Relaxed structures: ZrHfN2

In ZrHfN2, every Hf atom was replaced by Cr, Mo or Ru. Each began in the structure of ZrHfN2, and the atoms and the lattice relaxed within its symmetry.

ZrRuN2 (P4/mmm), spin-polarized, unstable to distortion according to a learned potential, relaxed in PBEsol:
{"group": "P4/mmm", "cell": {"a": 3.126, "c": 4.403}, "sites": [["N", "1b", 0, 0, 0.5], ["N", "1c", 0.5, 0.5, 0], ["Ru", "1d", 0.5, 0.5, 0.5], ["Zr", "1a", 0, 0, 0]]}

ZrMoN2 (P4/mmm), held on the lattice of ZrHfN2, relaxed in PBEsol:
{"group": "P4/mmm", "cell": {"a": 3.2, "c": 4.53}, "sites": [["Mo", "1d", 0.5, 0.5, 0.5], ["N", "1b", 0, 0, 0.5], ["N", "1c", 0.5, 0.5, 0], ["Zr", "1a", 0, 0, 0]]}
